Tetragonal Ir2MnF12 from first principles

The starting structure is that of MnAs2F12 (I-42d), with As replaced by Ir.

Method
VASP relaxed the atoms and the lattice in PBE+U, with PBE PAW potentials (F, Mn_pv, Ir), a 520 eV cutoff, Gaussian smearing of 0.05 eV, U = 3.9 eV on Mn d and 4×4×4 k-points along the computed cell's own vectors. r2SCAN was run once at that geometry, with no U, from the same starting spins. The spins are collinear and spin–orbit coupling is left out, so no moment has an orbital part. An atom's moment is the part within a sphere round it, so the atoms' moments needn't add up to the cell's. In a test, such moments on V to Ni lay typically 0.2 to 0.4 μB from measured ordered moments. In a test, a search of spin orders like the one below ended with antiparallel spins for three in four known antiferromagnets, and with parallel ones for seven in eight ferromagnets.

Computing times, on virtual CPUs of a shared Intel Xeon server
Method | k-points | Work | Runs | Total CPU time
PBE+U (VASP) | 4×4×4 | 1 cell of 30 atoms, relaxed | 7 | 29 h
r2SCAN (VASP) | 4×4×4 | 1 cell of 30 atoms, fixed geometry | 1 | 5.8 h
A total includes any relaxation, mostly from another method's geometry, and further runs for band edges, spin states, other properties or references, whose cells and meshes can differ.

In a metal, r2SCAN tends to overstate moments. The PBE+U formation energy is against the pure elements, each relaxed by the same method but with no U on Mn. It includes the fitted corrections of Wang et al. (2021) that the Materials Project uses: −0.462 eV for each F and −1.668 eV for each Mn. In a test on known compounds, such values lay typically 0.05 eV per atom from measured enthalpies, and over 0.18 in one case of ten. It doesn't show whether the crystal is stable against other compounds.

Results
Property | Method and value
Net spin moment of the 30-atom cell | PBE+U gives 2.00 μB, r2SCAN gives 2.01 μB
Formation energy | PBE+U gives −2.062 eV/atom
Volume | PBE+U gives 16.43 Å³ per atom

In PBE+U the state given has antiparallel spins that don't cancel, and no gap or one of under 0.1 eV. Its spins started with sizes of 5 μB on Mn and 1 μB on Ir. The crystal was first relaxed from a start with parallel spins, and two other patterns of signs were then tried at that geometry. The lower lay 15 meV per atom of Ir or Mn below the first state, so it was relaxed in its turn and is the one given. The first had parallel spins, with a net moment of 18.00 μB for this cell. An order that wasn't tried may lie lower. The relaxation kept the symmetry of the atoms and their starting spins. Any distortions of under 0.02 Å were then averaged out.

Structure
The crystal is tetragonal, I-42d (No. 122), with a = 7.776 Å, c = 16.300 Å. These and the sites are of the conventional cell, and the computed one has 30 atoms.

Element | Site | Position | Spin moment in PBE+U (μB) | Spin moment in r2SCAN (μB)
F | 16e | 0.0449, 0.1688, 0.2046 | −0.18 | −0.17
F | 16e | 0.0421, 0.1570, 0.3739 | −0.09 | −0.08
F | 16e | 0.4349, 0.2422, 0.0351 | −0.04 | −0.03
Mn | 4b | 0, 0, 1/2 | 4.66 | 4.57
Ir | 8c | 0, 0, 0.2842 | −1.20 | −1.25